Relaxed structures: HfVSiGe

Biaxial strain was applied to HfVSiGe in the (001) plane. Positive strain is tensile. Indices refer to the conventional cell of the ordered crystal (Pmm2). On the hexagonal axes of the simpler crystal in which Si and Ge aren't told apart, (001) is of the type {10-10}. The atoms and the rest of the lattice relaxed, so that the only stress is the imposed one.

HfVSiGe (Pmm2), +1.2% biaxial strain in the (001) plane, relaxed in PBEsol (Quantum ESPRESSO):
{"group": "Pmm2", "cell": {"a": 2.997, "b": 8.421, "c": 5.032}, "sites": [["Ge", "2h", 0.5, 0.2712, 0.1329], ["Hf", "1a", 0, 0, 0.9665], ["Hf", "1c", 0.5, 0, 0.4716], ["Si", "2g", 0, 0.2714, 0.6309], ["V", "1b", 0, 0.5, 0.9617], ["V", "1d", 0.5, 0.5, 0.4787]]}

HfVSiGe (Pmm2), +2.4% biaxial strain in the (001) plane, relaxed in PBEsol (Quantum ESPRESSO):
{"group": "Pmm2", "cell": {"a": 3.033, "b": 8.521, "c": 4.977}, "sites": [["Ge", "2h", 0.5, 0.2717, 0.1316], ["Hf", "1a", 0, 0, 0.9677], ["Hf", "1c", 0.5, 0, 0.4725], ["Si", "2g", 0, 0.2718, 0.6293], ["V", "1b", 0, 0.5, 0.9629], ["V", "1d", 0.5, 0.5, 0.481]]}

HfVSiGe (Pmm2), +3.6% biaxial strain in the (001) plane, relaxed in PBEsol (Quantum ESPRESSO):
{"group": "Pmm2", "cell": {"a": 3.068, "b": 8.62, "c": 4.93}, "sites": [["Ge", "2h", 0.5, 0.2722, 0.1303], ["Hf", "1a", 0, 0, 0.9686], ["Hf", "1c", 0.5, 0, 0.473], ["Si", "2g", 0, 0.2721, 0.6285], ["V", "1b", 0, 0.5, 0.9637], ["V", "1d", 0.5, 0.5, 0.483]]}

HfVSiGe (Pmm2), +3.6% biaxial strain in the (001) plane, other dimensions held, relaxed in PBEsol (Quantum ESPRESSO):
{"group": "Pmm2", "cell": {"a": 3.068, "b": 8.62, "c": 5.108}, "sites": [["Ge", "2h", 0.5, 0.2724, 0.1336], ["Hf", "1a", 0, 0, 0.9657], ["Hf", "1c", 0.5, 0, 0.4712], ["Si", "2g", 0, 0.2723, 0.6305], ["V", "1b", 0, 0.5, 0.9597], ["V", "1d", 0.5, 0.5, 0.4814]]}
